Relaxed structures: LaNiAl

In LaNiAl, every Ni atom was replaced by Cu, Ir or Au. Each began in the structure of LaNiAl, and the atoms and the lattice relaxed within its symmetry.

LaNiAl (P-62m), relaxed in r2SCAN+rVV10+SOC:
{"group": "P-62m", "cell": {"a": 7.075, "c": 4.111}, "sites": [["Al", "3g", 0, 0.2223, 0.5], ["La", "3f", 0, 0.5766, 0], ["Ni", "1a", 0, 0, 0], ["Ni", "2d", "1/3", "2/3", 0.5]]}

LaCuAl (P-62m), relaxed in PBEsol:
{"group": "P-62m", "cell": {"a": 7.09, "c": 4.229}, "sites": [["Al", "3g", 0, 0.2287, 0.5], ["Cu", "1a", 0, 0, 0], ["Cu", "2d", "1/3", "2/3", 0.5], ["La", "3f", 0, 0.5773, 0]]}

LaCuAl (P-62m), relaxed in r2SCAN+rVV10+SOC:
{"group": "P-62m", "cell": {"a": 7.215, "c": 4.196}, "sites": [["Al", "3g", 0, 0.2241, 0.5], ["Cu", "1a", 0, 0, 0], ["Cu", "2d", "1/3", "2/3", 0.5], ["La", "3f", 0, 0.5761, 0]]}

LaIrAl (P-62m), relaxed in r2SCAN:
{"group": "P-62m", "cell": {"a": 7.128, "c": 4.287}, "sites": [["Al", "3g", 0, 0.2262, 0.5], ["Ir", "1a", 0, 0, 0], ["Ir", "2d", "1/3", "2/3", 0.5], ["La", "3f", 0, 0.5807, 0]]}

LaIrAl (P-62m), relaxed in r2SCAN+rVV10+SOC:
{"group": "P-62m", "cell": {"a": 7.082, "c": 4.286}, "sites": [["Al", "3g", 0, 0.2271, 0.5], ["Ir", "1a", 0, 0, 0], ["Ir", "2d", "1/3", "2/3", 0.5], ["La", "3f", 0, 0.5795, 0]]}

LaAuAl (P-62m), relaxed in PBEsol:
{"group": "P-62m", "cell": {"a": 7.402, "c": 4.27}, "sites": [["Al", "3g", 0, 0.2304, 0.5], ["Au", "1a", 0, 0, 0], ["Au", "2d", "1/3", "2/3", 0.5], ["La", "3f", 0, 0.5765, 0]]}

LaAuAl (P-62m), relaxed in r2SCAN+rVV10+SOC:
{"group": "P-62m", "cell": {"a": 7.46, "c": 4.269}, "sites": [["Al", "3g", 0, 0.2271, 0.5], ["Au", "1a", 0, 0, 0], ["Au", "2d", "1/3", "2/3", 0.5], ["La", "3f", 0, 0.5759, 0]]}

LaAuAl (P-62m), held on the lattice of LaNiAl, relaxed in r2SCAN:
{"group": "P-62m", "cell": {"a": 7.118, "c": 4.117}, "sites": [["Al", "3g", 0, 0.2297, 0.5], ["Au", "1a", 0, 0, 0], ["Au", "2d", "1/3", "2/3", 0.5], ["La", "3f", 0, 0.5724, 0]]}

LaAuAl (P-62m), held on the lattice of LaNiAl, relaxed in PBEsol:
{"group": "P-62m", "cell": {"a": 7.003, "c": 4.101}, "sites": [["Al", "3g", 0, 0.2326, 0.5], ["Au", "1a", 0, 0, 0], ["Au", "2d", "1/3", "2/3", 0.5], ["La", "3f", 0, 0.572, 0]]}

LaAuAl (P-62m), held on the lattice of LaNiAl, relaxed in r2SCAN+rVV10+SOC:
{"group": "P-62m", "cell": {"a": 7.075, "c": 4.111}, "sites": [["Al", "3g", 0, 0.2305, 0.5], ["Au", "1a", 0, 0, 0], ["Au", "2d", "1/3", "2/3", 0.5], ["La", "3f", 0, 0.5723, 0]]}
